Computed properties of TlLaIn2Cl6 (R3)

This crystal was derived from KLaIn2Cl6 (R3) by replacing K by Tl. Relaxed with PBEsol (GPAW) in place of PBEsol (VASP), this cell has proportions that differ by 3%, so its geometry is uncertain.

Structure relaxed by PBEsol in the program VASP. Relaxed separately: the hybrid HSE06 (VASP) and the machine-learned potential MACE-MPA-0.

Computing times, on virtual CPUs of a shared Intel Xeon server
Method | k-points | One run
PBEsol (VASP) | 4×4×4 | not given
r2SCAN (VASP) | 4×4×4 | not given
TASK (GPAW) | 4×4×4 | 12 min on 2 CPUs
B3PW91 (VASP) | 2×2×2 | not given
HSE06 (VASP) | 2×2×2 | not given
MACE-MPA-0 | n/a | under 1 s on 1 CPU
One run is the wall time to compute the 10-atom cell from scratch, at fixed geometry with those k-points, plus any analysis of its bands, orbitals and charges, which differs between methods. Semilocal runs correct the energies, forces and stresses of B3PW91 (VASP) and HSE06 (VASP) for a coarse k-mesh, and a single run's time leaves them out.

Spin-orbit coupling is left out of the properties listed below, though the crystal holds Tl. The HSE06 k-mesh is coarse, which can put its gap about 0.05 eV off.

The crystal is trigonal, R3 (No. 146, hexagonal axes), with a = 7.810 Å, c = 19.401 Å. Its sites are Cl 9b (0.3936, 0.0025, 0.2285), 9b (0.3298, 0.3971, 0.0655); Tl 3a (0, 0, 0.0030); In 3a (0, 0, 0.2844), 3a (0, 0, 0.7913); La 3a (0, 0, 0.4940). La has 6 Cl at 2.76 to 2.79 Å; Tl has 6 Cl at 3.12 to 3.18 Å; In has 6 Cl at 3.05 to 3.25 Å.

At 0 K, PBEsol finds no imaginary vibration at the zone centre, though MACE-MPA-0 finds almost no stiffness against one strain.

Property | Method and value
Band gap (eV) | PBEsol gives 3.21, HSE06 gives 4.42
Formation energy (eV/atom) | PBEsol gives −1.457, HSE06 gives −1.586, MACE-MPA-0 gives −1.621
Volume per atom (Å³) | PBEsol gives 34.16, HSE06 gives 37.25, MACE-MPA-0 gives 38.00
Bulk modulus (GPa) | PBEsol gives 14
Harmonic-mean electron mass (m_e) | PBEsol gives 2.428, HSE06 gives 1.098
Harmonic-mean hole mass (m_e) | PBEsol gives 2.23, HSE06 gives 2.30

In PBEsol the gap is indirect; the valence edge is mainly In s and Cl p; the conduction edge is mainly La f. r2SCAN in the program VASP disagrees on the harmonic-mean hole mass, giving 3.34 m_e.